Relaxed structures: Zr2WMoC4

One point defect at a time was put into Zr2WMoC4: Zr-on-Mo antisite; W-on-Mo antisite; Zr-on-W antisite. The perfect cell has 32 atoms. Its lattice was held, and the atoms relaxed.

Zr2WMoC4 (P2/m), relaxed in r2SCAN:
{"group": "P2/m", "cell": {"a": 5.524, "b": 3.188, "c": 5.539, "beta": 109.41}, "sites": [["C", "2m", 0.2528, 0, 0.7663], ["C", "2n", 0.2419, 0.5, 0.2332], ["Mo", "1e", 0.5, 0.5, 0], ["W", "1a", 0, 0, 0], ["Zr", "1f", 0, 0.5, 0.5], ["Zr", "1g", 0.5, 0, 0.5]]}

Zr2WMoC4 (P2/m), relaxed in PBEsol:
{"group": "P2/m", "cell": {"a": 5.485, "b": 3.165, "c": 5.5, "beta": 109.4}, "sites": [["C", "2m", 0.2536, 0, 0.7668], ["C", "2n", 0.2424, 0.5, 0.233], ["Mo", "1e", 0.5, 0.5, 0], ["W", "1a", 0, 0, 0], ["Zr", "1f", 0, 0.5, 0.5], ["Zr", "1g", 0.5, 0, 0.5]]}

Zr2WMoC4 (P2/m), relaxed in r2SCAN+D3(BJ):
{"group": "P2/m", "cell": {"a": 5.505, "b": 3.177, "c": 5.522, "beta": 109.39}, "sites": [["C", "2m", 0.2529, 0, 0.7663], ["C", "2n", 0.242, 0.5, 0.2333], ["Mo", "1e", 0.5, 0.5, 0], ["W", "1a", 0, 0, 0], ["Zr", "1f", 0, 0.5, 0.5], ["Zr", "1g", 0.5, 0, 0.5]]}

A neutral Zr-on-Mo antisite in Zr2WMoC4 (P2/m), 32-atom cell, relaxed in r2SCAN:
{"group": "C2/m", "cell": {"a": 11.048, "b": 12.752, "c": 6.392, "beta": 125.19}, "sites": [["C", "4i", 0.2445, 0.5, 0.2324], ["C", "4i", 0.2491, 0, 0.2357], ["C", "8j", 0.0062, 0.3758, 0.7645], ["C", "8j", 0.0073, 0.1278, 0.7618], ["C", "8j", 0.2466, 0.2502, 0.2345], ["Mo", "2b", 0, 0.5, 0], ["Mo", "4g", 0, 0.2551, 0], ["W", "8j", 0.2463, 0.3735, 0.0009], ["Zr", "2a", 0, 0, 0], ["Zr", "2c", 0, 0, 0.5], ["Zr", "2d", 0, 0.5, 0.5], ["Zr", "4h", 0, 0.2514, 0.5], ["Zr", "8j", 0.2489, 0.3744, 0.4994]]}

A neutral Zr-on-Mo antisite in Zr2WMoC4 (P2/m), 32-atom cell, relaxed in PBEsol:
{"group": "C2/m", "cell": {"a": 10.97, "b": 12.661, "c": 6.348, "beta": 125.19}, "sites": [["C", "4i", 0.2444, 0.5, 0.2323], ["C", "4i", 0.249, 0, 0.2358], ["C", "8j", 0.006, 0.3759, 0.7653], ["C", "8j", 0.0073, 0.1281, 0.7623], ["C", "8j", 0.2461, 0.2501, 0.2342], ["Mo", "2b", 0, 0.5, 0], ["Mo", "4g", 0, 0.2538, 0], ["W", "8j", 0.2474, 0.374, 0.0005], ["Zr", "2a", 0, 0, 0], ["Zr", "2c", 0, 0, 0.5], ["Zr", "2d", 0, 0.5, 0.5], ["Zr", "4h", 0, 0.2519, 0.5], ["Zr", "8j", 0.2492, 0.3746, 0.4991]]}

A neutral Zr-on-Mo antisite in Zr2WMoC4 (P2/m), 32-atom cell, relaxed in r2SCAN+D3(BJ):
{"group": "C2/m", "cell": {"a": 11.009, "b": 12.708, "c": 6.373, "beta": 125.18}, "sites": [["C", "4i", 0.2445, 0.5, 0.2324], ["C", "4i", 0.2491, 0, 0.2357], ["C", "8j", 0.0061, 0.3758, 0.7645], ["C", "8j", 0.0073, 0.1278, 0.7619], ["C", "8j", 0.2466, 0.2502, 0.2347], ["Mo", "2b", 0, 0.5, 0], ["Mo", "4g", 0, 0.2548, 0], ["W", "8j", 0.2465, 0.3735, 0.0007], ["Zr", "2a", 0, 0, 0], ["Zr", "2c", 0, 0, 0.5], ["Zr", "2d", 0, 0.5, 0.5], ["Zr", "4h", 0, 0.2515, 0.5], ["Zr", "8j", 0.2489, 0.3745, 0.4992]]}

A neutral W-on-Mo antisite in Zr2WMoC4 (P2/m), 32-atom cell, relaxed in r2SCAN:
{"group": "C2/m", "cell": {"a": 11.048, "b": 12.752, "c": 6.392, "beta": 125.19}, "sites": [["C", "4i", 0.2436, 0, 0.2313], ["C", "4i", 0.2455, 0.5, 0.2332], ["C", "8j", 0.0065, 0.1237, 0.7683], ["C", "8j", 0.0066, 0.3748, 0.765], ["C", "8j", 0.246, 0.25, 0.2335], ["Mo", "2b", 0, 0.5, 0], ["Mo", "4g", 0, 0.2528, 0], ["W", "2a", 0, 0, 0], ["W", "8j", 0.2479, 0.3744, 0.0006], ["Zr", "2c", 0, 0, 0.5], ["Zr", "2d", 0, 0.5, 0.5], ["Zr", "4h", 0, 0.2488, 0.5], ["Zr", "8j", 0.2492, 0.3748, 0.4996]]}

A neutral W-on-Mo antisite in Zr2WMoC4 (P2/m), 32-atom cell, relaxed in PBEsol:
{"group": "C2/m", "cell": {"a": 10.97, "b": 12.661, "c": 6.348, "beta": 125.19}, "sites": [["C", "4i", 0.2438, 0, 0.2317], ["C", "4i", 0.2452, 0.5, 0.233], ["C", "8j", 0.0063, 0.1241, 0.7682], ["C", "8j", 0.0064, 0.3749, 0.7658], ["C", "8j", 0.2455, 0.2499, 0.2333], ["Mo", "2b", 0, 0.5, 0], ["Mo", "4g", 0, 0.2519, 0], ["W", "2a", 0, 0, 0], ["W", "8j", 0.2486, 0.3746, 0.0003], ["Zr", "2c", 0, 0, 0.5], ["Zr", "2d", 0, 0.5, 0.5], ["Zr", "4h", 0, 0.2492, 0.5], ["Zr", "8j", 0.2493, 0.3748, 0.4994]]}

A neutral W-on-Mo antisite in Zr2WMoC4 (P2/m), 32-atom cell, relaxed in r2SCAN+D3(BJ):
{"group": "C2/m", "cell": {"a": 11.009, "b": 12.708, "c": 6.373, "beta": 125.18}, "sites": [["C", "4i", 0.2437, 0, 0.2315], ["C", "4i", 0.2454, 0.5, 0.2332], ["C", "8j", 0.0064, 0.1238, 0.7681], ["C", "8j", 0.0065, 0.3748, 0.765], ["C", "8j", 0.2459, 0.2499, 0.2337], ["Mo", "2b", 0, 0.5, 0], ["Mo", "4g", 0, 0.2527, 0], ["W", "2a", 0, 0, 0], ["W", "8j", 0.2481, 0.3744, 0.0005], ["Zr", "2c", 0, 0, 0.5], ["Zr", "2d", 0, 0.5, 0.5], ["Zr", "4h", 0, 0.2489, 0.5], ["Zr", "8j", 0.2492, 0.3748, 0.4995]]}

A neutral Zr-on-W antisite in Zr2WMoC4 (P2/m), 32-atom cell, relaxed in r2SCAN:
{"group": "C2/m", "cell": {"a": 11.048, "b": 12.752, "c": 6.392, "beta": 125.19}, "sites": [["C", "4i", 0.2422, 0.5, 0.2323], ["C", "4i", 0.2493, 0, 0.2386], ["C", "8j", 0.0038, 0.3758, 0.7665], ["C", "8j", 0.0048, 0.1292, 0.7614], ["C", "8j", 0.244, 0.2503, 0.2347], ["Mo", "8j", 0.2481, 0.3732, 0.0003], ["W", "2b", 0, 0.5, 0], ["W", "4g", 0, 0.2524, 0], ["Zr", "2a", 0, 0, 0], ["Zr", "2c", 0, 0, 0.5], ["Zr", "2d", 0, 0.5, 0.5], ["Zr", "4h", 0, 0.2523, 0.5], ["Zr", "8j", 0.2499, 0.1252, 0.4993]]}

A neutral Zr-on-W antisite in Zr2WMoC4 (P2/m), 32-atom cell, relaxed in PBEsol:
{"group": "C2/m", "cell": {"a": 10.97, "b": 12.661, "c": 6.348, "beta": 125.19}, "sites": [["C", "4i", 0.2427, 0.5, 0.2324], ["C", "4i", 0.2493, 0, 0.2381], ["C", "8j", 0.0042, 0.3758, 0.7667], ["C", "8j", 0.0052, 0.1291, 0.7618], ["C", "8j", 0.244, 0.2501, 0.234], ["Mo", "8j", 0.2487, 0.3742, 0.0002], ["W", "2b", 0, 0.5, 0], ["W", "4g", 0, 0.2516, 0], ["Zr", "2a", 0, 0, 0], ["Zr", "2c", 0, 0, 0.5], ["Zr", "2d", 0, 0.5, 0.5], ["Zr", "4h", 0, 0.2525, 0.5], ["Zr", "8j", 0.2499, 0.1252, 0.4997]]}

A neutral Zr-on-W antisite in Zr2WMoC4 (P2/m), 32-atom cell, relaxed in r2SCAN+D3(BJ):
{"group": "C2/m", "cell": {"a": 11.009, "b": 12.708, "c": 6.373, "beta": 125.18}, "sites": [["C", "4i", 0.2421, 0.5, 0.232], ["C", "4i", 0.2492, 0, 0.2384], ["C", "8j", 0.0038, 0.3758, 0.7665], ["C", "8j", 0.0048, 0.1291, 0.7613], ["C", "8j", 0.2443, 0.2502, 0.2354], ["Mo", "8j", 0.2484, 0.3723, 0.0001], ["W", "2b", 0, 0.5, 0], ["W", "4g", 0, 0.2521, 0], ["Zr", "2a", 0, 0, 0], ["Zr", "2c", 0, 0, 0.5], ["Zr", "2d", 0, 0.5, 0.5], ["Zr", "4h", 0, 0.2524, 0.5], ["Zr", "8j", 0.2499, 0.1253, 0.4995]]}
